Relaxed structures: BiMn2ScO6

Biaxial strain was applied to BiMn2ScO6 in the (0001) plane. Positive strain is tensile. The atoms and the rest of the lattice relaxed, so that the only stress is the imposed one.

BiMn2ScO6 (R3), -0.8% biaxial strain in the (0001) plane, spin-polarized, relaxed in PBE (GPAW):
{"group": "R3", "cell": {"a": 5.353, "c": 14.316}, "sites": [["Bi", "3a", 0, 0, 0.004], ["Mn", "3a", 0, 0, 0.2806], ["Mn", "3a", 0, 0, 0.7889], ["O", "9b", 0.0094, 0.4278, 0.0504], ["O", "9b", 0.0217, 0.7135, 0.8771], ["Sc", "3a", 0, 0, 0.4898]]}

BiMn2ScO6 (R3), -1.6% biaxial strain in the (0001) plane, spin-polarized, relaxed in PBE (GPAW):
{"group": "R3", "cell": {"a": 5.309, "c": 14.45}, "sites": [["Bi", "3a", 0, 0, 0.9966], ["Mn", "3a", 0, 0, 0.2105], ["Mn", "3a", 0, 0, 0.7192], ["O", "9b", 0.0461, 0.6883, 0.7897], ["O", "9b", 0.0946, 0.3418, 0.2826], ["Sc", "3a", 0, 0, 0.5108]]}

BiMn2ScO6 (R3), -2.4% biaxial strain in the (0001) plane, spin-polarized, relaxed in PBE (GPAW):
{"group": "R3", "cell": {"a": 5.266, "c": 14.59}, "sites": [["Bi", "3a", 0, 0, 0.0028], ["Mn", "3a", 0, 0, 0.2809], ["Mn", "3a", 0, 0, 0.7901], ["O", "9b", 0.0075, 0.428, 0.0511], ["O", "9b", 0.0216, 0.7121, 0.8768], ["Sc", "3a", 0, 0, 0.4887]]}

BiMn2ScO6 (R3), -2.4% biaxial strain in the (0001) plane, other dimensions held, spin-polarized, relaxed in PBE (GPAW):
{"group": "R3", "cell": {"a": 5.266, "c": 14.183}, "sites": [["Bi", "3a", 0, 0, 0.0063], ["Mn", "3a", 0, 0, 0.2811], ["Mn", "3a", 0, 0, 0.7892], ["O", "9b", 0.0094, 0.4313, 0.0491], ["O", "9b", 0.0226, 0.6427, 0.5438], ["Sc", "3a", 0, 0, 0.491]]}
